Relaxed structures: Pb4CdSTe4

In Pb4CdSTe4, every Pb atom was replaced by Sn or Eu. Each began in the structure of Pb4CdSTe4, and the atoms and the lattice relaxed within its symmetry.

Pb4CdSTe4 (R3m), relaxed in SOGGA (VASP):
{"group": "R3m", "cell": {"a": 4.4, "c": 53.491}, "sites": [["Cd", "3a", 0, 0, 0.7028], ["Pb", "3a", 0, 0, 0.1027], ["Pb", "3a", 0, 0, 0.303], ["Pb", "3a", 0, 0, 0.4932], ["Pb", "3a", 0, 0, 0.8983], ["S", "3a", 0, 0, 0.7979], ["Te", "3a", 0, 0, 0.006], ["Te", "3a", 0, 0, 0.1959], ["Te", "3a", 0, 0, 0.3994], ["Te", "3a", 0, 0, 0.6008]]}

Pb4CdSTe4 (R3m), relaxed in PBE0 (our DFT code):
{"group": "R3m", "cell": {"a": 4.468, "c": 54.643}, "sites": [["Cd", "3a", 0, 0, 0.7025], ["Pb", "3a", 0, 0, 0.1025], ["Pb", "3a", 0, 0, 0.3028], ["Pb", "3a", 0, 0, 0.4938], ["Pb", "3a", 0, 0, 0.8985], ["S", "3a", 0, 0, 0.798], ["Te", "3a", 0, 0, 0.0056], ["Te", "3a", 0, 0, 0.1962], ["Te", "3a", 0, 0, 0.3993], ["Te", "3a", 0, 0, 0.6008]]}

Sn4CdSTe4 (R3m), relaxed in PBEsol (our DFT code):
{"group": "R3m", "cell": {"a": 4.355, "c": 52.207}, "sites": [["Cd", "3a", 0, 0, 0.703], ["S", "3a", 0, 0, 0.7986], ["Sn", "3a", 0, 0, 0.1041], ["Sn", "3a", 0, 0, 0.3021], ["Sn", "3a", 0, 0, 0.493], ["Sn", "3a", 0, 0, 0.8977], ["Te", "3a", 0, 0, 0.0046], ["Te", "3a", 0, 0, 0.1955], ["Te", "3a", 0, 0, 0.4013], ["Te", "3a", 0, 0, 0.6001]]}

Sn4CdSTe4 (R3m), relaxed in r2SCAN (our DFT code):
{"group": "R3m", "cell": {"a": 4.405, "c": 53.094}, "sites": [["Cd", "3a", 0, 0, 0.2973], ["S", "3a", 0, 0, 0.2012], ["Sn", "3a", 0, 0, 0.1022], ["Sn", "3a", 0, 0, 0.5064], ["Sn", "3a", 0, 0, 0.6982], ["Sn", "3a", 0, 0, 0.8962], ["Te", "3a", 0, 0, 0.4], ["Te", "3a", 0, 0, 0.5986], ["Te", "3a", 0, 0, 0.8041], ["Te", "3a", 0, 0, 0.9958]]}

Sn4CdSTe4 (R3m), relaxed in PBE0 (our DFT code):
{"group": "R3m", "cell": {"a": 4.402, "c": 53.011}, "sites": [["Cd", "3a", 0, 0, 0.2974], ["S", "3a", 0, 0, 0.2013], ["Sn", "3a", 0, 0, 0.1021], ["Sn", "3a", 0, 0, 0.5064], ["Sn", "3a", 0, 0, 0.6981], ["Sn", "3a", 0, 0, 0.8963], ["Te", "3a", 0, 0, 0.3999], ["Te", "3a", 0, 0, 0.5989], ["Te", "3a", 0, 0, 0.804], ["Te", "3a", 0, 0, 0.9958]]}

Sn4CdSTe4 (R3m), relaxed in LDA (CP2K):
{"group": "R3m", "cell": {"a": 4.328, "c": 51.919}, "sites": [["Cd", "3a", 0, 0, 0.297], ["S", "3a", 0, 0, 0.2014], ["Sn", "3a", 0, 0, 0.1023], ["Sn", "3a", 0, 0, 0.5067], ["Sn", "3a", 0, 0, 0.698], ["Sn", "3a", 0, 0, 0.8959], ["Te", "3a", 0, 0, 0.4], ["Te", "3a", 0, 0, 0.5986], ["Te", "3a", 0, 0, 0.8044], ["Te", "3a", 0, 0, 0.9957]]}

Eu4CdSTe4 (R3m), spin-polarized, relaxed in r2SCAN (our DFT code):
{"group": "R3m", "cell": {"a": 4.477, "c": 54.988}, "sites": [["Cd", "3a", 0, 0, 0.2973], ["Eu", "3a", 0, 0, 0.1018], ["Eu", "3a", 0, 0, 0.5062], ["Eu", "3a", 0, 0, 0.6973], ["Eu", "3a", 0, 0, 0.8972], ["S", "3a", 0, 0, 0.2018], ["Te", "3a", 0, 0, 0.3996], ["Te", "3a", 0, 0, 0.6005], ["Te", "3a", 0, 0, 0.8038], ["Te", "3a", 0, 0, 0.9946]]}

Sn4CdSTe4 (R3m), held on the lattice of Pb4CdSTe4, relaxed in PBEsol (our DFT code):
{"group": "R3m", "cell": {"a": 4.42, "c": 53.862}, "sites": [["Cd", "3a", 0, 0, 0.297], ["S", "3a", 0, 0, 0.2015], ["Sn", "3a", 0, 0, 0.102], ["Sn", "3a", 0, 0, 0.5064], ["Sn", "3a", 0, 0, 0.6979], ["Sn", "3a", 0, 0, 0.8962], ["Te", "3a", 0, 0, 0.4], ["Te", "3a", 0, 0, 0.5991], ["Te", "3a", 0, 0, 0.8042], ["Te", "3a", 0, 0, 0.9957]]}

Sn4CdSTe4 (R3m), held on the lattice of Pb4CdSTe4, relaxed in r2SCAN (our DFT code) (doubtful: the cells may differ in a second way, such as a distortion that only some of them made, so their differences needn't come from the stated change):
{"group": "R3m", "cell": {"a": 4.478, "c": 54.703}, "sites": [["Cd", "3a", 0, 0, 0.7072], ["S", "3a", 0, 0, 0.7952], ["Sn", "3a", 0, 0, 0.1058], ["Sn", "3a", 0, 0, 0.3039], ["Sn", "3a", 0, 0, 0.4964], ["Sn", "3a", 0, 0, 0.9004], ["Te", "3a", 0, 0, 0.0014], ["Te", "3a", 0, 0, 0.1938], ["Te", "3a", 0, 0, 0.3983], ["Te", "3a", 0, 0, 0.5977]]}
